Relaxed structures: La6In2C

One point defect at a time was put into La6In2C: In-on-La antisite; In interstitial. The perfect cell has 36 atoms. Its lattice was held, and the atoms relaxed.

A neutral In-on-La antisite in La6In2C (Fm-3m), 36-atom cell, relaxed in r2SCAN (doubtful: the result may have an error that comes from the set-up or the analysis):
{"group": "P4mm", "cell": {"a": 10.335, "c": 10.335}, "sites": [["C", "1a", 0, 0, 0.005], ["C", "1b", 0.5, 0.5, 0.0095], ["C", "2c", 0, 0.5, 0.5015], ["In", "1b", 0.5, 0.5, 0.2542], ["In", "4d", 0.2433, 0.2433, 0.2508], ["In", "4d", 0.2522, 0.2522, 0.7481], ["La", "1a", 0, 0, 0.2419], ["La", "1a", 0, 0, 0.751], ["La", "1b", 0.5, 0.5, 0.7698], ["La", "2c", 0, 0.5, 0.2503], ["La", "2c", 0, 0.5, 0.7416], ["La", "4e", 0, 0.2442, 0.9867], ["La", "4e", 0, 0.2563, 0.4968], ["La", "4f", 0.2517, 0.5, 0.4853], ["La", "4f", 0.2551, 0.5, 0.0278]]}

A neutral In-on-La antisite in La6In2C (Fm-3m), 36-atom cell, relaxed in PBEsol (doubtful: the result may have an error that comes from the set-up or the analysis):
{"group": "P4mm", "cell": {"a": 10.113, "c": 10.113}, "sites": [["C", "1a", 0, 0, 0.0038], ["C", "1b", 0.5, 0.5, 0.0111], ["C", "2c", 0, 0.5, 0.5024], ["In", "1b", 0.5, 0.5, 0.2488], ["In", "4d", 0.2447, 0.2447, 0.2494], ["In", "4d", 0.2529, 0.2529, 0.7495], ["La", "1a", 0, 0, 0.2471], ["La", "1a", 0, 0, 0.7533], ["La", "1b", 0.5, 0.5, 0.7624], ["La", "2c", 0, 0.5, 0.2529], ["La", "2c", 0, 0.5, 0.7434], ["La", "4e", 0, 0.2461, 0.9957], ["La", "4e", 0, 0.254, 0.4994], ["La", "4f", 0.2526, 0.5, 0.4856], ["La", "4f", 0.254, 0.5, 0.0145]]}

A neutral In interstitial in La6In2C (Fm-3m), 36-atom cell, relaxed in r2SCAN:
{"group": "P-42m", "cell": {"a": 10.335, "c": 10.335}, "sites": [["C", "4n", 0.2455, 0.2455, 0.2542], ["In", "1a", 0, 0, 0], ["In", "1b", 0.5, 0.5, 0.5], ["In", "1c", 0, 0, 0.5], ["In", "2e", 0, 0.5, 0], ["In", "2f", 0, 0.5, 0.5], ["In", "2h", 0.5, 0.5, 0.1317], ["La", "4n", 0.2546, 0.2546, 0.4957], ["La", "4n", 0.2749, 0.2749, 0.0085], ["La", "8o", 0.0044, 0.241, 0.2409], ["La", "8o", 0.2212, 0.4951, 0.2632]]}

A neutral In interstitial in La6In2C (Fm-3m), 36-atom cell, relaxed in PBEsol:
{"group": "P-42m", "cell": {"a": 10.113, "c": 10.113}, "sites": [["C", "4n", 0.2468, 0.2468, 0.254], ["In", "1a", 0, 0, 0], ["In", "1b", 0.5, 0.5, 0.5], ["In", "1c", 0, 0, 0.5], ["In", "2e", 0, 0.5, 0], ["In", "2f", 0, 0.5, 0.5], ["In", "2h", 0.5, 0.5, 0.1326], ["La", "4n", 0.2556, 0.2556, 0.4984], ["La", "4n", 0.2731, 0.2731, 0.0074], ["La", "8o", 0.0024, 0.2416, 0.2429], ["La", "8o", 0.2201, 0.497, 0.2632]]}
